Relaxed structures: Sr2ScNbO6

In Sr2ScNbO6, every Sc atom was replaced by Al, In or Bi. Each began in the structure of Sr2ScNbO6, and the atoms and the lattice relaxed within its symmetry.

Sr2AlNbO6 (P4/mmm), unstable to distortion according to a learned potential, relaxed in r2SCAN:
{"group": "P4/mmm", "cell": {"a": 3.931, "c": 7.791}, "sites": [["Al", "1c", 0.5, 0.5, 0], ["Nb", "1d", 0.5, 0.5, 0.5], ["O", "2e", 0, 0.5, 0.5], ["O", "2f", 0, 0.5, 0], ["O", "2h", 0.5, 0.5, 0.2491], ["Sr", "2g", 0, 0, 0.2174]]}

Sr2InNbO6 (P4/mmm), unstable to distortion according to a learned potential, relaxed in r2SCAN:
{"group": "P4/mmm", "cell": {"a": 4.082, "c": 8.254}, "sites": [["In", "1c", 0.5, 0.5, 0], ["Nb", "1d", 0.5, 0.5, 0.5], ["O", "2e", 0, 0.5, 0.5], ["O", "2f", 0, 0.5, 0], ["O", "2h", 0.5, 0.5, 0.2671], ["Sr", "2g", 0, 0, 0.2236]]}

Sr2BiNbO6 (P4/mmm), unstable to distortion according to a learned potential, relaxed in r2SCAN:
{"group": "P4/mmm", "cell": {"a": 4.237, "c": 8.435}, "sites": [["Bi", "1c", 0.5, 0.5, 0], ["Nb", "1d", 0.5, 0.5, 0.5], ["O", "2e", 0, 0.5, 0.5], ["O", "2f", 0, 0.5, 0], ["O", "2h", 0.5, 0.5, 0.273], ["Sr", "2g", 0, 0, 0.2545]]}

Sr2AlNbO6 (P4/mmm), held on the lattice of Sr2ScNbO6, relaxed in r2SCAN:
{"group": "P4/mmm", "cell": {"a": 4.045, "c": 8.135}, "sites": [["Al", "1c", 0.5, 0.5, 0], ["Nb", "1d", 0.5, 0.5, 0.5], ["O", "2e", 0, 0.5, 0.5], ["O", "2f", 0, 0.5, 0], ["O", "2h", 0.5, 0.5, 0.2543], ["Sr", "2g", 0, 0, 0.215]]}
